Computed properties of AgAs2F12 (P-1)

This crystal was derived from AgSb2F12 (P-1) by replacing Sb by As.

Structure relaxed by r2SCAN+D3(BJ) in a DFT program. Relaxed separately: the hybrid HSE06+D3(BJ) and rVV10.

Computing times, on virtual CPUs of a shared AMD EPYC server
Method | k-points | One run
r2SCAN+D3(BJ) | 7×6×4 | 1.9 min on 1 CPU
rVV10 | 7×6×4 | 70 s on 1 CPU
HSE06+D3(BJ) | 7×6×4 | 78 s on 6 CPUs
One run is the wall time to compute the 15-atom cell from scratch, at fixed geometry with those k-points, plus any analysis of its bands, orbitals and charges, which differs between methods.

HSE06+D3(BJ): In tests on layered crystals, this functional made a layer's own lattice about 1% too small, and put the layers about 3% too close. HSE06+D3(BJ) tends to make a metal's bands too wide and its moments too large, so a GGA is often nearer to measurement. The density of states is a broadened average over interpolated bands, and can be 20% or more from the value at the Fermi level itself.

The crystal is triclinic (P-1). Its primitive cell in extended XYZ format, in Å:
15
Lattice="5.0563 -0.0727 0.0528 2.1416 4.7571 0.0047 0.2016 2.1884 8.059" pbc="T T T"
F 1.252 1.914 2.143
F 6.147 4.959 5.974
F 1.717 2.746 5.158
F 5.682 4.127 2.959
F 1.889 3.359 7.549
F 5.51 3.513 0.567
F 3.247 5.31 7.015
F 4.152 1.563 1.102
F 3.163 4.752 4.565
F 4.236 2.12 3.552
F 3.486 3.755 1.863
F 3.914 3.118 6.254
Ag 0 0 0
As 2.483 4.044 5.934
As 4.917 2.829 2.182

At 0 K, r2SCAN+D3(BJ) finds no imaginary vibration at the zone centre.

Formation energy (eV/atom): r2SCAN+D3(BJ) gives −2.061, HSE06+D3(BJ) gives −1.917, rVV10 gives −1.907
Volume per atom (Å³): r2SCAN+D3(BJ) gives 13.02, HSE06+D3(BJ) gives 13.71, rVV10 gives 13.44
Bulk modulus (GPa): rVV10 gives 19
Density of states within 0.4 eV of E_F (states/eV per atom): r2SCAN+D3(BJ) gives 0.19, HSE06+D3(BJ) gives 0.16, rVV10 gives 0.23
Shear modulus (GPa): rVV10 gives 8

It has no band gap in r2SCAN+D3(BJ), and the states at the Fermi level are mainly Ag d and F p. It has none in HSE06+D3(BJ) either.